Tetragonal CdHgSnSe4 from first principles

CdHgSnSe4 was modelled from CdHgSnTe4 (I-4; itself made from HgGa2S4 by substitution) by replacing Te by Se.

How was it computed?
Quantum ESPRESSO relaxed the cell in PBEsol, with GBRV 1.5 ultrasoft PBEsol pseudopotentials, cutoffs of 60 Ry for the orbitals and 480 Ry for the density, and Gaussian smearing of 0.02 eV. That geometry also served for the hybrid PBE0 (PySCF). A copy was also relaxed with the machine-learned potential PET-OMat-S.

Computing times, on virtual CPUs of a shared server
Method | k-points | One run
PBEsol (Quantum ESPRESSO) | 6×6×6 | 3 min on 6 CPUs
GLLB-SC (GPAW) | 6×6×6 | not given
PBE0 (PySCF) | 3×3×3 | not given
PET-OMat-S | n/a | under 1 s on 1 CPU
One run is the wall time to compute the 7-atom cell from scratch, at fixed geometry with those k-points, plus any analysis of its bands, orbitals and charges, which differs between methods.

Spin-orbit coupling is left out of the properties listed below, though the crystal holds Hg.

Where are the atoms?
The crystal is tetragonal (I-4). Its primitive cell in extended XYZ format, in Å:
7
Lattice="-2.8955 2.8955 5.7412 2.8955 -2.8955 5.7412 2.8955 2.8955 -5.7412" pbc="T T T"
Cd 2.896 0 2.871
Sn 0 0 5.741
Se 1.302 4.097 1.603
Se 1.201 1.594 4.138
Se 1.694 1.302 -1.603
Se 1.594 -1.201 7.344
Hg 0 0 0

Cd has 4 Se at 2.65 Å; Sn has 4 Se at 2.56 Å; Hg has 4 Se at 2.67 Å.

What does the calculation predict?
Property | Method and value
Band gap (eV) | PBEsol gives 0.30, PBE0 gives 1.79
Formation energy (eV/atom) | PBEsol gives −0.351, PET-OMat-S gives −0.380
Volume per atom (Å³) | PBEsol gives 27.51, PET-OMat-S gives 30.16
Bulk modulus (GPa) | PET-OMat-S gives 24

In PBEsol the gap is direct; the valence edge is mainly Se p.

What is known of its stability?
At 0 K, local-orbital PBE in the program CP2K finds no imaginary vibration at the zone centre.